Computed properties of Cu2CdGeS4 (I-42m)

Cu2CdGeS4 was modelled from Cu2CdGeSe4 (I-42m) by replacing Se by S.

How was it computed?
r2SCAN: meta-GGA DFT (VASP), gave the structure
HSE06: hybrid DFT (VASP), at the r2SCAN geometry
PBEsol: plane-wave DFT (GPAW), relaxed for itself

Computing times, on virtual CPUs of a shared Intel Xeon server
Method | k-points | One run
r2SCAN (VASP) | 6×6×6 | not given
PBEsol (GPAW) | 6×6×6 | 2 min on 2 CPUs
SCAN+rVV10 (VASP) | 6×6×6 | not given
HSE06 (VASP) | 3×3×3 | not given
HSEsol (VASP) | 3×3×3 | not given
One run is the wall time to compute the 8-atom cell from scratch, at fixed geometry with those k-points, plus any analysis of its bands, orbitals and charges, which differs between methods. Semilocal runs correct the energies, forces and stresses of HSE06 (VASP) and HSEsol (VASP) for a coarse k-mesh, and a single run's time leaves them out.

The formation energy's elemental references include the S8 molecule. Optical values are for the mean permittivity over polarisations, from direct transitions, broadened by 0.1 eV or more, and lack excitons, local fields and phonons. They have a k-mesh of their own (10×10×10), which can leave them a few per cent off. For HSE06 they come from the transitions of r2SCAN, all moved by the difference between the direct gaps, which can jump by a few tenths of an eV where that gap changes its k-point or its bands. The onset of absorption is not the band gap. In tests on known crystals, it was typically 23% too low in PBEsol and 8% too low in r2SCAN, but 9% too high with the hybrid HSE06. In tests on transparent crystals, the index at 589 nm was typically 11% too high in PBEsol and 6% too high in r2SCAN, and 3 or 4% off with the hybrid HSE06. The HSE06 k-mesh is coarse, which can put its gap about 0.05 eV off.

What does the calculation predict?
Property | r2SCAN | HSE06 | PBEsol
Band gap (eV) | 0.77 | 1.65 | 0.37
Formation energy (eV/atom) | −0.530 | n/a | −0.450
Volume per atom (Å³) | 19.79 | n/a | 19.46
Onset of strong absorption (10 per μm), in eV | 1.92 | 2.64 | 1.52
Reflectance at 589 nm (%) | 28.7 | 24.2 | 27.3
Refractive index at 589 nm | 3.11 | 2.91 | 2.87

In r2SCAN the gap is direct; the valence edge is mainly Cu d and S p.

What has been measured?
A sample of this composition has been made, with a cell that fits Pmn21 (quoted by Brik et al., 2013).

What is known of its stability?
At 0 K, the machine-learned potential MACE-MPA-0 finds no imaginary vibration in a supercell of 64 atoms.

Where are the atoms?
The crystal is tetragonal (I-42m). Its primitive cell in extended XYZ format, in Å:
8
Lattice="-2.7494 2.7494 5.2349 2.7494 -2.7494 5.2349 2.7494 2.7494 -5.2349" pbc="T T T"
Cu 2.749 0 2.617
Cu 0 2.749 2.617
Ge 0 0 5.235
S 1.245 -1.245 3.833
S 1.504 1.504 1.401
S -1.245 1.245 3.833
S 1.245 1.245 6.636
Cd 0 0 0